Relaxed structures: Sc4ZrN4

In Sc4ZrN4, one Sc atom in 16 was replaced by In or Bi. All runs used one cell of 36 atoms, in which the atoms and the lattice relaxed.

Sc4ZrN4 (I4/m), relaxed in HSE06:
{"group": "I4/m", "cell": {"a": 7.175, "c": 4.485}, "sites": [["N", "8h", 0.0981, 0.7037, 0], ["Sc", "8h", 0.1094, 0.6862, 0.5], ["Zr", "2a", 0, 0, 0]]}

In substituting for Sc in Sc4ZrN4 (I4/m), 1 in 16, relaxed in r2SCAN:
36
Lattice="-0.0152 7.1837 -4.5103 -0.0152 7.1837 4.5103 7.2212 -0.0152 -4.5103" pbc="T T T"
Sc 6.414 4.912 -6.776
Sc 4.943 7.943 -6.782
Sc 5.847 2.804 -4.51
N 6.492 5.034 -4.51
Sc 4.387 5.839 -4.51
N 2.125 6.481 -4.51
Zr -0.001 7.185 -4.51
N 5.147 7.83 -4.51
In 2.897 8.768 -4.51
Sc 5.863 9.965 -4.51
N 6.492 12.222 -4.51
N 2.89 1.432 -2.332
Zr 3.598 3.573 -2.263
N 4.305 5.717 -2.261
Sc 2.256 6.394 -2.259
N 5.724 10.043 -2.266
N 1.441 11.467 -2.262
N 5.739 2.859 -2.244
N 1.456 4.283 -2.248
Sc 6.414 4.912 -2.245
Sc 4.943 7.943 -2.239
N 2.874 8.616 -2.179
Sc 0.751 9.43 -2.243
Zr 3.583 10.757 -2.248
N 4.29 12.9 -2.249
N 0.62 2.138 0
Sc 1.31 4.367 0
Sc 4.396 5.834 0
N 2.129 6.456 0
Zr 0.005 7.17 0
N 5.068 7.873 0
Sc 2.798 8.509 0
N 0.69 9.32 0
Sc 1.322 11.556 0
Sc 0.751 9.43 2.243
Sc 2.256 6.394 2.259

In substituting for Sc in Sc4ZrN4 (I4/m), 1 in 16, relaxed in PBEsol:
36
Lattice="-0.0164 7.1216 -4.4867 -0.0164 7.1216 4.4867 7.1617 -0.0164 -4.4867" pbc="T T T"
Sc 6.363 4.871 -6.74
Sc 4.904 7.872 -6.747
Sc 5.794 2.781 -4.487
N 6.435 4.988 -4.487
Sc 4.346 5.788 -4.487
N 2.107 6.419 -4.487
Zr -0.003 7.123 -4.487
N 5.104 7.765 -4.487
In 2.879 8.703 -4.487
Sc 5.815 9.878 -4.487
N 6.431 12.112 -4.487
N 2.867 1.423 -2.324
Zr 3.567 3.541 -2.261
N 5.677 9.955 -2.254
N 5.693 2.833 -2.233
N 1.441 4.247 -2.237
Sc 6.363 4.871 -2.234
N 4.269 5.666 -2.249
Sc 2.232 6.339 -2.247
Sc 4.904 7.872 -2.227
N 2.85 8.544 -2.162
Sc 0.741 9.346 -2.231
Zr 3.55 10.663 -2.226
N 1.425 11.369 -2.25
N 4.253 12.788 -2.238
N 0.612 2.124 0
Sc 1.297 4.325 0
Sc 4.355 5.778 0
N 2.116 6.394 0
Zr 0.006 7.107 0
N 5.023 7.803 0
Sc 2.777 8.433 0
N 0.684 9.24 0
Sc 1.31 11.453 0
Sc 2.232 6.339 2.247
Sc 0.741 9.346 2.231

In substituting for Sc in Sc4ZrN4 (I4/m), 1 in 16, relaxed in HSE06:
36
Lattice="-0.0134 7.1646 -4.4971 -0.0134 7.1646 4.4971 7.1989 -0.0134 -4.4971" pbc="T T T"
Sc 6.394 4.898 -6.757
Sc 4.928 7.924 -6.761
Sc 5.828 2.8 -4.497
N 6.473 5.026 -4.497
Sc 4.377 5.823 -4.497
N 2.116 6.461 -4.497
Zr -0.001 7.166 -4.497
N 5.134 7.808 -4.497
In 2.887 8.737 -4.497
Sc 5.848 9.941 -4.497
N 6.48 12.195 -4.497
N 2.881 1.428 -2.323
N 4.293 5.704 -2.254
Sc 2.253 6.378 -2.252
N 5.708 10.018 -2.261
Zr 3.575 10.729 -2.25
N 1.441 11.436 -2.257
N 5.722 2.854 -2.237
Zr 3.588 3.565 -2.247
N 1.455 4.271 -2.24
Sc 6.394 4.898 -2.237
Sc 4.928 7.924 -2.233
N 2.868 8.593 -2.174
Sc 0.752 9.408 -2.238
N 4.279 12.868 -2.243
N 0.616 2.127 0
Sc 1.306 4.357 0
Sc 4.386 5.823 0
N 2.119 6.444 0
Zr 0.007 7.151 0
N 5.057 7.855 0
Sc 2.792 8.488 0
N 0.69 9.292 0
Sc 1.322 11.524 0
Sc 0.752 9.408 2.238
Sc 2.253 6.378 2.252

Bi substituting for Sc in Sc4ZrN4 (I4/m), 1 in 16, relaxed in r2SCAN:
36
Lattice="0.0127 7.2432 -4.5332 0.0127 7.2432 4.5332 7.2746 0.0128 -4.5332" pbc="T T T"
Sc 6.468 4.968 -6.804
Sc 5.019 8.044 -6.842
Sc 5.893 2.851 -4.533
N 6.56 5.114 -4.533
Sc 4.469 5.936 -4.533
N 2.031 6.354 -4.533
N 5.316 7.929 -4.533
Bi 2.993 8.899 -4.533
Sc 5.974 10.078 -4.533
N 6.559 12.332 -4.533
N 2.943 1.499 -2.418
N 5.798 2.914 -2.266
Zr 3.645 3.649 -2.348
N 1.478 4.321 -2.253
Sc 6.468 4.968 -2.262
N 4.352 5.799 -2.288
Sc 2.288 6.443 -2.281
Sc 0.799 9.526 -2.255
N 5.811 10.157 -2.267
N 1.491 11.564 -2.28
Sc 5.019 8.044 -2.224
Zr 3.658 10.893 -2.185
N 4.364 13.043 -2.245
N 2.956 8.742 -2.116
N 0.59 2.166 0
Sc 1.325 4.426 0
Sc 4.453 5.891 0
N 2.177 6.504 0
Zr 0.051 7.221 0
N 5.148 7.942 0
Sc 2.838 8.569 0
N 0.725 9.376 0
Sc 1.348 11.622 0
Zr 0.043 14.459 0
Sc 2.288 6.443 2.281
Sc 0.799 9.526 2.255

Bi substituting for Sc in Sc4ZrN4 (I4/m), 1 in 16, relaxed in PBEsol:
36
Lattice="0.0066 7.1739 -4.5115 0.0066 7.1739 4.5115 7.2111 0.0067 -4.5115" pbc="T T T"
Sc 6.413 4.921 -6.771
Sc 4.972 7.96 -6.809
Sc 5.834 2.821 -4.512
N 6.495 5.057 -4.512
Sc 4.418 5.873 -4.512
N 2.029 6.308 -4.512
N 5.252 7.852 -4.512
Bi 2.957 8.802 -4.512
Sc 5.916 9.979 -4.512
N 6.493 12.209 -4.512
N 2.913 1.478 -2.405
N 5.745 2.882 -2.255
Zr 3.611 3.612 -2.343
Sc 6.413 4.921 -2.252
N 4.312 5.737 -2.274
Sc 2.261 6.382 -2.266
N 5.752 10.056 -2.257
N 1.469 11.455 -2.268
N 1.462 4.281 -2.244
Sc 4.972 7.96 -2.214
Sc 0.78 9.43 -2.242
Zr 3.618 10.786 -2.168
N 4.319 12.911 -2.238
N 2.92 8.652 -2.106
N 0.582 2.149 0
Sc 1.309 4.379 0
Sc 4.403 5.826 0
N 2.158 6.435 0
Zr 0.046 7.151 0
N 5.091 7.863 0
Sc 2.812 8.484 0
N 0.714 9.29 0
Sc 1.33 11.509 0
Zr 0.023 14.322 0
Sc 0.78 9.43 2.242
Sc 2.261 6.382 2.266

Bi substituting for Sc in Sc4ZrN4 (I4/m), 1 in 16, relaxed in HSE06:
36
Lattice="0.0177 7.2263 -4.5178 0.0177 7.2263 4.5178 7.2556 0.0178 -4.5178" pbc="T T T"
Sc 6.454 4.957 -6.781
Sc 5.009 8.03 -6.818
Sc 5.88 2.85 -4.518
N 6.547 5.11 -4.518
Sc 4.468 5.924 -4.518
N 2.008 6.337 -4.518
N 5.314 7.914 -4.518
Bi 2.991 8.868 -4.518
Sc 5.963 10.058 -4.518
N 6.551 12.311 -4.518
N 2.939 1.5 -2.407
N 5.787 2.911 -2.259
Zr 3.637 3.641 -2.324
Sc 6.454 4.957 -2.254
N 4.343 5.792 -2.281
Sc 2.288 6.431 -2.273
N 5.804 10.138 -2.259
N 1.495 11.538 -2.274
N 1.477 4.312 -2.243
Sc 5.009 8.03 -2.218
Sc 0.806 9.508 -2.25
Zr 3.655 10.868 -2.194
N 4.361 13.019 -2.236
N 2.957 8.727 -2.11
N 0.591 2.153 0
Sc 1.326 4.416 0
Sc 4.448 5.882 0
N 2.17 6.497 0
Zr 0.057 7.207 0
N 5.145 7.928 0
Sc 2.835 8.557 0
N 0.73 9.352 0
Sc 1.353 11.593 0
Zr 0.054 14.422 0
Sc 0.806 9.508 2.25
Sc 2.288 6.431 2.273
